Relaxed structures: Sc3PTe

One point defect at a time was put into Sc3PTe: Sc vacancy (site 1 of 3); Sc vacancy (site 3 of 3); O interstitial. The perfect cell has 30 atoms. Its lattice was held, and the atoms relaxed.

Sc3PTe (P-1), relaxed in r2SCAN:
{"group": "P-1", "cell": {"a": 3.929, "b": 6.403, "c": 8.694, "alpha": 95.68, "beta": 90.0, "gamma": 90.0}, "sites": [["P", "2i", 0.25, 0.2605, 0.0854], ["Sc", "2i", 0.2499, 0.4817, 0.836], ["Sc", "2i", 0.25, 0.982, 0.8402], ["Sc", "2i", 0.25, 0.3139, 0.4116], ["Te", "2i", 0.25, 0.7932, 0.3468]]}

Sc3PTe (P-1), relaxed in PBEsol:
{"group": "P-1", "cell": {"a": 3.895, "b": 6.323, "c": 8.552, "alpha": 84.38, "beta": 90.0, "gamma": 90.0}, "sites": [["P", "2i", 0.2501, 0.2597, 0.9105], ["Sc", "2i", 0.2498, 0.4817, 0.1619], ["Sc", "2i", 0.25, 0.3115, 0.5895], ["Sc", "2i", 0.25, 0.9848, 0.1602], ["Te", "2i", 0.2501, 0.7911, 0.6508]]}

Sc3PTe (P-1), relaxed in r2SCAN+D3(BJ):
{"group": "P-1", "cell": {"a": 3.908, "b": 6.362, "c": 8.622, "alpha": 84.29, "beta": 90.0, "gamma": 90.0}, "sites": [["P", "2i", 0.25, 0.7395, 0.0859], ["Sc", "2i", 0.2499, 0.5189, 0.8357], ["Sc", "2i", 0.25, 0.0177, 0.8395], ["Sc", "2i", 0.25, 0.6863, 0.4117], ["Te", "2i", 0.25, 0.2061, 0.3478]]}

A neutral Sc vacancy (site 1 of 3) in Sc3PTe (P-1), 30-atom cell, relaxed in r2SCAN:
29
Lattice="6.4033 -3.9293 0.0053 -0.8675 3.9293 8.651 -6.4033 -7.8586 -0.0053" pbc="T T T"
P 1.65 -2.93 0.739
P -4.742 -6.935 0.782
P 1.614 -6.85 0.779
Sc -3.039 -8.868 1.382
Sc -3.258 -4.913 1.386
Sc -0.006 -4.876 1.383
Sc 3.214 -4.888 1.43
Sc 0.02 -1.013 1.392
Te -1.618 -6.825 3.006
Te 4.813 -2.998 3.044
Te -1.618 -2.947 3.006
Sc -4.816 -6.898 3.521
Sc 1.543 -6.847 3.522
Sc 1.69 -2.953 3.559
Sc -2.634 -4.906 5.01
Sc -2.532 -1.011 5.098
Sc 3.925 -0.954 5.085
Te -5.717 -4.892 5.635
Te 0.76 -4.897 5.68
Te 0.748 -1.012 5.658
Sc -4.081 -2.947 7.21
Sc 2.333 0.964 7.188
Sc 2.371 -2.929 7.255
Sc -0.839 0.975 7.278
Sc -0.855 -6.788 7.394
Sc -0.857 -3.023 7.373
P -2.549 -4.914 7.755
P -2.456 -0.997 7.906
P 3.968 -0.963 7.92

A neutral Sc vacancy (site 1 of 3) in Sc3PTe (P-1), 30-atom cell, relaxed in PBEsol:
29
Lattice="6.3231 -3.895 0.0095 -0.8509 3.895 8.5099 -6.3231 -7.7901 -0.0095" pbc="T T T"
P -4.695 -6.874 0.795
P 1.568 -6.799 0.795
P 1.632 -2.9 0.76
Sc -2.986 -8.795 1.348
Sc -3.214 -4.868 1.348
Sc -0.025 -4.824 1.366
Sc 3.176 -4.848 1.391
Sc 0.005 -1.01 1.379
Te -1.609 -6.768 2.965
Te 4.749 -2.971 3.015
Te -1.628 -2.92 2.975
Sc -4.759 -6.833 3.459
Sc 1.512 -6.797 3.461
Sc 1.665 -2.925 3.49
Sc -2.576 -4.863 4.941
Sc -2.486 -1 5.026
Sc 3.896 -0.949 5.011
Te -5.619 -4.85 5.529
Te 0.755 -1.005 5.542
Te 0.76 -4.853 5.559
Sc -4.034 -2.914 7.108
Sc 2.307 0.952 7.089
Sc -0.83 -2.986 7.237
Sc 2.336 -2.907 7.154
Sc -0.806 0.963 7.158
Sc -0.826 -6.731 7.266
P -2.504 -4.868 7.612
P -2.417 -0.986 7.745
P 3.931 -0.959 7.761

A neutral Sc vacancy (site 1 of 3) in Sc3PTe (P-1), 30-atom cell, relaxed in r2SCAN+D3(BJ):
29
Lattice="6.3617 -3.9082 0.0042 -0.8633 3.9082 8.5783 -6.3617 -7.8164 -0.0042" pbc="T T T"
P 1.64 -2.913 0.736
P -4.717 -6.893 0.781
P 1.596 -6.82 0.776
Sc -3.016 -8.818 1.375
Sc -3.234 -4.886 1.379
Sc 3.194 -4.866 1.42
Sc -0.01 -4.849 1.377
Sc 0.017 -1.008 1.388
Te -1.6 -6.793 2.982
Te 4.788 -2.976 3.019
Te -1.608 -2.931 2.989
Sc -4.787 -6.854 3.495
Sc 1.531 -6.819 3.494
Sc 1.681 -2.936 3.53
Sc -2.611 -4.883 4.971
Sc 3.899 -0.948 5.039
Sc -2.515 -1.004 5.054
Te -5.68 -4.866 5.585
Te 0.748 -4.871 5.62
Te 0.737 -1.007 5.601
Sc 2.315 0.958 7.126
Sc -4.059 -2.929 7.15
Sc 2.349 -2.915 7.191
Sc -0.833 0.969 7.212
Sc -0.849 -6.753 7.325
Sc -0.851 -3.004 7.302
P -2.53 -4.887 7.696
P -2.442 -0.99 7.836
P 3.94 -0.96 7.849

A neutral Sc vacancy (site 3 of 3) in Sc3PTe (P-1), 30-atom cell, relaxed in r2SCAN:
29
Lattice="6.4033 -3.9293 0.0053 -0.8675 3.9293 8.651 -6.4033 -7.8586 -0.0053" pbc="T T T"
P -4.826 -6.866 0.691
P 1.581 -6.881 0.722
P 1.581 -2.951 0.735
Sc -0.05 -0.978 1.346
Sc -3.215 -4.926 1.391
Sc -0.045 -4.935 1.381
Sc 3.172 -4.914 1.406
Sc -3.238 -8.822 1.458
Sc -0.015 -8.82 1.465
Te 4.777 -2.967 2.962
Te -1.689 -6.845 3.1
Te -1.669 -2.948 3.064
Sc -4.769 -6.938 3.55
Sc 1.605 -2.931 3.543
Sc 1.68 -6.835 3.562
Sc 3.887 -1.129 5.095
Sc -2.49 -0.836 5.107
Te -5.665 -4.92 5.585
Te 0.883 -4.914 5.653
Te 0.78 -0.972 5.672
Sc -0.852 -6.797 7.187
Sc -4.04 -3.02 7.237
Sc -0.852 -3.027 7.209
Sc 2.359 1.049 7.243
Sc 2.387 -2.947 7.252
Sc -0.849 0.983 7.271
P -2.441 -1.03 7.89
P 3.951 -0.932 7.874
P -2.443 -4.918 8.017

A neutral Sc vacancy (site 3 of 3) in Sc3PTe (P-1), 30-atom cell, relaxed in PBEsol:
29
Lattice="6.3231 -3.895 0.0095 -0.8509 3.895 8.5099 -6.3231 -7.7901 -0.0095" pbc="T T T"
P -4.784 -6.799 0.709
P 1.558 -6.824 0.74
P 1.565 -2.929 0.759
Sc -0.064 -0.981 1.325
Sc -3.196 -8.73 1.416
Sc -0.044 -8.728 1.447
Sc -3.168 -4.886 1.36
Sc -0.059 -4.893 1.366
Sc 3.143 -4.883 1.367
Te 4.701 -2.941 2.914
Te -1.687 -6.765 3.105
Te -1.657 -2.941 3.066
Sc -4.764 -6.877 3.461
Sc 1.629 -6.777 3.48
Sc 1.581 -2.906 3.482
Sc 3.863 -1.119 5.014
Sc -2.418 -0.831 5.021
Te -5.595 -4.879 5.467
Te 0.911 -4.869 5.542
Te 0.801 -0.966 5.571
Sc -0.816 -6.735 7.059
Sc -3.991 -2.998 7.132
Sc -0.808 -3.006 7.087
Sc 2.328 1.05 7.144
Sc 2.374 -2.925 7.16
Sc -0.817 0.976 7.155
P -2.392 -1.033 7.724
P 3.914 -0.913 7.712
P -2.399 -4.874 7.851

A neutral Sc vacancy (site 3 of 3) in Sc3PTe (P-1), 30-atom cell, relaxed in r2SCAN+D3(BJ):
29
Lattice="6.3617 -3.9082 0.0042 -0.8633 3.9082 8.5783 -6.3617 -7.8164 -0.0042" pbc="T T T"
P -4.799 -6.827 0.686
P 1.57 -6.844 0.717
P 1.574 -2.937 0.734
Sc -0.051 -0.975 1.341
Sc -3.214 -8.77 1.447
Sc -3.19 -4.899 1.384
Sc -0.047 -4.909 1.379
Sc 3.158 -4.892 1.397
Sc -0.019 -8.769 1.457
Te 4.747 -2.95 2.939
Te -1.678 -6.799 3.097
Te -1.655 -2.942 3.063
Sc -4.742 -6.894 3.522
Sc 1.668 -6.805 3.534
Sc 1.595 -2.916 3.515
Sc 3.861 -1.119 5.05
Sc -2.471 -0.836 5.062
Te -5.634 -4.896 5.531
Te 0.873 -4.887 5.594
Te 0.772 -0.966 5.617
Sc -0.848 -6.76 7.112
Sc -0.846 -3.012 7.134
Sc -4.019 -3.004 7.169
Sc 2.368 -2.932 7.19
Sc -0.842 0.978 7.207
Sc 2.339 1.044 7.177
P -2.426 -1.027 7.82
P 3.924 -0.926 7.804
P -2.429 -4.891 7.941

A neutral O interstitial in Sc3PTe (P-1), 30-atom cell, relaxed in r2SCAN:
31
Lattice="6.4033 -3.9293 0.0053 -0.8675 3.9293 8.651 -6.4033 -7.8586 -0.0053" pbc="T T T"
P -4.727 -6.905 0.688
P 1.657 -6.888 0.714
P 1.68 -2.987 0.762
Sc 0.065 -8.853 1.311
Sc 0.065 -1.019 1.339
Sc -3.147 -8.876 1.388
Sc -3.162 -4.935 1.393
Sc 0.033 -4.944 1.366
Sc 3.255 -4.935 1.415
Te 4.989 -2.967 2.864
Te -1.568 -6.916 2.968
Te -1.564 -2.97 2.982
Sc -4.674 -6.954 3.533
Sc 1.72 -6.865 3.548
Sc 1.678 -2.963 3.596
Sc 3.982 -1.126 5.044
Sc -2.435 -0.887 5.041
Sc -2.479 -4.948 5.058
O 2.998 -2.967 5.182
Te -5.578 -4.951 5.616
Te 0.637 -5.014 5.64
Te 0.65 -0.918 5.656
Sc -0.8 -2.961 7.247
Sc 2.401 -2.969 7.172
Sc -3.997 -2.944 7.18
Sc 2.407 0.922 7.209
Sc -0.807 -6.937 7.258
Sc -0.741 0.979 7.343
P -2.422 -4.937 7.868
P -2.414 -0.981 7.878
P 3.987 -1.037 7.88

A neutral O interstitial in Sc3PTe (P-1), 30-atom cell, relaxed in PBEsol:
31
Lattice="6.3231 -3.895 0.0095 -0.8509 3.895 8.5099 -6.3231 -7.7901 -0.0095" pbc="T T T"
P -4.673 -6.843 0.71
P 1.634 -6.825 0.737
P 1.652 -2.966 0.786
Sc -3.105 -8.798 1.346
Sc 0.051 -8.77 1.283
Sc 0.052 -1.013 1.319
Sc -3.114 -4.889 1.356
Sc 0.017 -4.905 1.35
Sc 3.222 -4.896 1.379
Te 4.921 -2.938 2.829
Te -1.56 -6.863 2.942
Te -1.555 -2.94 2.961
Sc -4.625 -6.885 3.459
Sc 1.689 -6.814 3.478
Sc 1.631 -2.938 3.53
Sc -2.431 -4.912 4.98
Sc 3.943 -1.126 4.979
Sc -2.388 -0.863 4.972
O 2.951 -2.942 5.092
Te 0.65 -4.978 5.529
Te -5.488 -4.906 5.502
Te 0.667 -0.903 5.547
Sc -0.78 -6.88 7.139
Sc -3.945 -2.917 7.081
Sc -0.763 -2.936 7.12
Sc 2.373 -2.947 7.07
Sc 2.376 0.918 7.113
Sc -0.719 0.974 7.218
P -2.38 -4.894 7.702
P -2.367 -0.978 7.719
P 3.944 -1.023 7.728

A neutral O interstitial in Sc3PTe (P-1), 30-atom cell, relaxed in r2SCAN+D3(BJ):
31
Lattice="6.3617 -3.9082 0.0042 -0.8633 3.9082 8.5783 -6.3617 -7.8164 -0.0042" pbc="T T T"
P -4.698 -6.868 0.687
P 1.645 -6.85 0.714
P 1.669 -2.971 0.757
Sc 0.062 -8.804 1.304
Sc 0.063 -1.015 1.332
Sc -3.124 -8.827 1.379
Sc -3.139 -4.909 1.385
Sc 0.031 -4.917 1.36
Sc 3.237 -4.909 1.407
Te 4.956 -2.951 2.847
Te -1.553 -6.878 2.95
Te -1.55 -2.955 2.964
Sc -4.647 -6.911 3.504
Sc 1.704 -6.833 3.518
Sc 1.669 -2.947 3.565
Sc -2.464 -4.921 5.014
Sc 3.954 -1.1 4.998
Sc -2.424 -0.904 4.996
O 2.997 -2.951 5.145
Te 0.637 -4.983 5.583
Te -5.55 -4.924 5.562
Te 0.648 -0.917 5.597
Sc 2.379 -2.954 7.119
Sc -3.976 -2.93 7.117
Sc 2.384 0.92 7.146
Sc -0.803 -6.898 7.19
Sc -0.793 -2.947 7.179
Sc -0.741 0.974 7.272
P -2.409 -4.911 7.798
P -2.399 -0.977 7.81
P 3.958 -1.03 7.811
